Relaxed structures: RhAuPb4

Films of RhAuPb4 with (100) faces were cut to different thicknesses. Each has the bulk's composition, and bare surfaces. The in-plane lattice was held at the bulk's, and all atoms relaxed.

The (100) surface of RhAuPb4 (I422), 7.1 Å film, relaxed in PBE (GPAW):
12
Lattice="5.8738 0 0 0 7.1116 0 0 0 18.8412" pbc="T T F"
Pb 4.683 1.603 6.628
Pb 1.191 5.509 6.628
Au 2.937 3.556 7.83
Rh 0 3.556 8.107
Pb 1.52 1.103 8.483
Pb 4.354 6.009 8.483
Pb 4.457 2.453 10.359
Pb 1.417 4.659 10.359
Rh 2.937 0 10.734
Au 0 0 11.012
Pb 1.746 1.953 12.213
Pb 4.128 5.159 12.213

The (100) surface of RhAuPb4 (I422), 10.7 Å film, relaxed in PBE (GPAW):
18
Lattice="5.8738 0 0 0 7.1116 0 0 0 22.3981" pbc="T T F"
Pb 4.761 1.615 6.508
Pb 1.113 5.497 6.508
Au 2.937 3.556 7.722
Rh 0 3.556 8.096
Pb 1.543 1.017 8.555
Pb 4.331 6.094 8.555
Pb 4.367 2.305 10.159
Pb 1.507 4.807 10.159
Au 0 0 11.199
Rh 2.937 0 11.199
Pb 1.507 2.305 12.239
Pb 4.367 4.807 12.239
Pb 4.331 1.017 13.843
Pb 1.543 6.094 13.843
Rh 0 3.556 14.302
Au 2.937 3.556 14.676
Pb 1.113 1.615 15.89
Pb 4.761 5.497 15.89

The (100) surface of RhAuPb4 (I422), 14.2 Å film, relaxed in PBE (GPAW):
24
Lattice="5.8738 0 0 0 7.1116 0 0 0 25.955" pbc="T T F"
Pb 4.755 1.61 6.518
Pb 1.119 5.501 6.518
Au 2.937 3.556 7.686
Rh 0 3.556 8.081
Pb 1.527 1.031 8.594
Pb 4.347 6.081 8.594
Pb 4.344 2.308 10.137
Pb 1.53 4.804 10.137
Au 0 0 11.182
Rh 2.937 0 11.171
Pb 1.457 2.393 12.302
Pb 4.417 4.718 12.302
Pb 4.394 1.162 13.653
Pb 1.48 5.949 13.653
Rh 0 3.556 14.784
Au 2.937 3.556 14.773
Pb 1.407 1.248 15.818
Pb 4.467 5.864 15.818
Pb 4.464 2.525 17.361
Pb 1.41 4.587 17.361
Rh 2.937 0 17.874
Au 0 0 18.269
Pb 1.818 1.946 19.437
Pb 4.056 5.166 19.437
